Relaxed structures: GaAlAsP

Films of GaAlAsP with (010) faces were cut to different thicknesses. Each has the bulk's composition, and bare surfaces. Indices refer to the conventional cell of the ordered crystal (Cm). The in-plane lattice was held at the bulk's, and all atoms relaxed.

GaAlAsP (Cm), relaxed in r2SCAN+D4:
{"group": "Cm", "cell": {"a": 6.797, "b": 11.768, "c": 6.795, "beta": 109.47}, "sites": [["Al", "2a", 0.1753, 0.5, 0.0042], ["Al", "4b", 0.1718, 0.3378, 0.5055], ["As", "2a", 0.2921, 0, 0.875], ["As", "4b", 0.2919, 0.1682, 0.3751], ["Ga", "2a", 0.1584, 0, 0.4957], ["Ga", "4b", 0.1612, 0.171, 0.9946], ["P", "2a", 0.2913, 0.5, 0.3746], ["P", "4b", 0.2916, 0.3347, 0.8751]]}

The (010) surface of GaAlAsP (Cm), 5.9 Å film, relaxed in r2SCAN:
12
Lattice="6.8194 -0.0011 0 -2.2729 6.4314 0 0 0 17.0366" pbc="T T F"
As 3.76 1.351 6.278
P -0.741 4.553 6.417
Ga 5.894 2.293 6.881
Al 1.346 5.445 6.936
As 0.534 1.219 8.518
Ga 2.851 2.048 8.518
P 2.81 4.456 8.518
Al -1.709 5.182 8.518
Al 1.346 5.445 10.101
Ga 5.894 2.293 10.155
P -0.741 4.553 10.62
As 3.76 1.351 10.759

The (010) surface of GaAlAsP (Cm), 5.9 Å film, relaxed in PBEsol:
12
Lattice="6.8097 -0.0008 0 -2.2693 6.4215 0 0 0 17.0366" pbc="T T F"
As 3.745 1.358 6.269
P -0.748 4.55 6.403
Ga 5.883 2.291 6.896
Al 1.336 5.444 6.958
As 0.544 1.207 8.518
Ga 2.865 2.037 8.518
P 2.819 4.442 8.518
Al -1.688 5.157 8.518
Ga 5.883 2.291 10.14
Al 1.336 5.444 10.078
P -0.748 4.55 10.634
As 3.745 1.358 10.767

The (010) surface of GaAlAsP (Cm), 5.9 Å film, relaxed in r2SCAN+D4:
12
Lattice="6.7954 -0.0011 0 -2.2649 6.4085 0 0 0 17.0366" pbc="T T F"
As 3.743 1.348 6.276
P -0.741 4.54 6.414
Ga 5.875 2.283 6.88
Al 1.343 5.425 6.935
As 0.531 1.215 8.518
Ga 2.844 2.039 8.518
P 2.802 4.44 8.518
Al -1.699 5.162 8.518
Al 1.343 5.425 10.102
Ga 5.875 2.283 10.156
P -0.741 4.54 10.622
As 3.743 1.348 10.761

The (010) surface of GaAlAsP (Cm), 11.8 Å film, relaxed in r2SCAN:
24
Lattice="6.8194 -0.0011 0 -2.2729 6.4314 0 0 0 22.9325" pbc="T T F"
As 3.722 1.383 6.247
P -0.785 4.578 6.427
Ga 5.812 2.337 6.968
Al 1.26 5.518 7.013
Ga 2.746 2.132 8.394
Al -1.817 5.249 8.442
P 2.734 4.504 8.519
As 0.464 1.274 8.551
P -0.697 4.514 10.437
As 3.849 1.296 10.451
Al 1.564 5.27 10.465
Ga -0.665 2.136 10.573
Ga -1.801 5.351 12.359
P 0.439 1.298 12.495
Al 2.7 2.055 12.467
As 2.713 4.511 12.481
P 3.871 1.288 14.414
As -0.673 4.49 14.381
Al -0.681 2.034 14.491
Ga 1.61 5.347 14.538
Al 2.397 2.302 15.92
Ga 4.676 5.553 15.965
P 0.351 1.363 16.505
As 2.585 4.599 16.686

The (010) surface of GaAlAsP (Cm), 11.8 Å film, relaxed in PBEsol:
24
Lattice="6.8097 -0.0008 0 -2.2693 6.4215 0 0 0 22.9325" pbc="T T F"
As 3.71 1.389 6.238
P -0.792 4.576 6.421
Ga 5.796 2.338 6.993
Al 1.244 5.524 7.054
Ga 2.749 2.127 8.39
Al -1.809 5.233 8.446
P 2.737 4.492 8.531
As 0.469 1.269 8.562
As 3.848 1.293 10.441
P -0.694 4.502 10.437
Al 1.565 5.257 10.47
Ga -0.659 2.131 10.579
Ga -1.794 5.342 12.354
P 0.44 1.292 12.495
Al 2.699 2.046 12.463
As 2.713 4.504 12.491
P 3.871 1.281 14.402
As -0.665 4.479 14.37
Al -0.674 2.023 14.487
Ga 1.614 5.338 14.543
Al 2.379 2.313 15.879
Ga 4.662 5.549 15.94
P 0.342 1.365 16.512
As 2.575 4.6 16.695

The (010) surface of GaAlAsP (Cm), 11.8 Å film, relaxed in r2SCAN+D4:
24
Lattice="6.7954 -0.0011 0 -2.2649 6.4085 0 0 0 22.9325" pbc="T T F"
As 3.706 1.381 6.253
P -0.786 4.565 6.432
Ga 5.792 2.329 6.978
Al 1.257 5.499 7.021
Ga 2.739 2.122 8.402
Al -1.81 5.23 8.448
P 2.725 4.487 8.529
As 0.462 1.27 8.563
P -0.695 4.497 10.439
As 3.836 1.29 10.454
Al 1.558 5.25 10.469
Ga -0.662 2.128 10.579
Ga -1.795 5.332 12.354
P 0.437 1.293 12.494
Al 2.691 2.045 12.464
As 2.704 4.494 12.479
P 3.857 1.283 14.404
As -0.67 4.474 14.37
Al -0.677 2.026 14.485
Ga 1.606 5.327 14.53
Al 2.389 2.294 15.911
Ga 4.66 5.533 15.954
P 0.347 1.361 16.5
As 2.573 4.585 16.679

The (010) surface of GaAlAsP (Cm), 17.7 Å film, relaxed in r2SCAN:
36
Lattice="6.8194 -0.0011 0 -2.2729 6.4314 0 0 0 28.8285" pbc="T T F"
As 3.697 1.402 6.242
P -0.811 4.596 6.43
Ga 5.788 2.353 6.963
Al 1.239 5.535 7
Ga 2.726 2.146 8.395
Al -1.838 5.264 8.449
As 0.442 1.29 8.546
P 2.713 4.519 8.502
Al 1.538 5.289 10.438
As 3.822 1.314 10.456
P -0.722 4.531 10.451
Ga -0.691 2.152 10.562
As 2.703 4.519 12.434
Ga -1.819 5.361 12.39
P 0.427 1.306 12.476
Al 2.676 2.074 12.483
P 3.833 1.31 14.414
Al -0.725 2.058 14.414
As -0.713 4.521 14.414
Ga 1.568 5.381 14.414
Al 2.676 2.074 16.346
P 0.427 1.306 16.353
As 2.703 4.519 16.395
Ga -1.819 5.361 16.438
Ga -0.691 2.152 18.266
As 3.822 1.314 18.372
P -0.722 4.531 18.378
Al 1.538 5.289 18.39
As 0.442 1.29 20.282
P 2.713 4.519 20.327
Ga 2.726 2.146 20.434
Al -1.838 5.264 20.38
Al 1.239 5.535 21.828
Ga 5.788 2.353 21.865
P -0.811 4.596 22.398
As 3.697 1.402 22.586

The (010) surface of GaAlAsP (Cm), 17.7 Å film, relaxed in PBEsol:
36
Lattice="6.8097 -0.0008 0 -2.2693 6.4215 0 0 0 28.8285" pbc="T T F"
As 3.683 1.41 6.238
P -0.819 4.594 6.43
Ga 5.771 2.354 6.993
Al 1.222 5.541 7.043
Ga 2.728 2.142 8.397
P 2.715 4.508 8.515
Al -1.829 5.249 8.46
As 0.446 1.285 8.562
Al 1.537 5.278 10.443
As 3.819 1.312 10.454
P -0.719 4.521 10.459
Ga -0.687 2.148 10.572
As 2.704 4.512 12.44
Ga -1.812 5.353 12.391
P 0.427 1.3 12.479
Al 2.673 2.067 12.485
P 3.829 1.306 14.414
Al -0.723 2.052 14.414
As -0.709 4.515 14.414
Ga 1.568 5.373 14.414
P 0.427 1.3 16.349
Al 2.673 2.067 16.343
As 2.704 4.512 16.389
Ga -1.812 5.353 16.437
Ga -0.687 2.148 18.257
As 3.819 1.312 18.374
P -0.719 4.521 18.37
Al 1.537 5.278 18.386
As 0.446 1.285 20.267
P 2.715 4.508 20.314
Ga 2.728 2.142 20.432
Al -1.829 5.249 20.368
Ga 5.771 2.354 21.835
Al 1.222 5.541 21.785
P -0.819 4.594 22.398
As 3.683 1.41 22.59

The (010) surface of GaAlAsP (Cm), 17.7 Å film, relaxed in r2SCAN+D4:
36
Lattice="6.7954 -0.0011 0 -2.2649 6.4085 0 0 0 28.8285" pbc="T T F"
As 3.68 1.4 6.259
P -0.812 4.582 6.446
Ga 5.768 2.344 6.984
Al 1.235 5.516 7.019
Ga 2.717 2.137 8.413
P 2.703 4.503 8.521
Al -1.831 5.244 8.467
As 0.439 1.285 8.568
As 3.809 1.309 10.469
P -0.719 4.515 10.464
Al 1.533 5.27 10.452
Ga -0.688 2.145 10.577
As 2.694 4.502 12.441
Ga -1.812 5.342 12.397
P 0.426 1.3 12.483
Al 2.667 2.066 12.489
P 3.82 1.305 14.414
Al -0.722 2.051 14.414
As -0.71 4.505 14.414
Ga 1.563 5.361 14.414
P 0.426 1.3 16.346
Al 2.667 2.066 16.339
As 2.694 4.502 16.388
Ga -1.812 5.342 16.432
Ga -0.688 2.145 18.251
As 3.809 1.309 18.36
P -0.719 4.515 18.365
Al 1.533 5.27 18.376
As 0.439 1.285 20.261
P 2.703 4.503 20.307
Ga 2.717 2.137 20.415
Al -1.831 5.244 20.362
Ga 5.768 2.344 21.845
Al 1.235 5.516 21.81
P -0.812 4.582 22.382
As 3.68 1.4 22.57
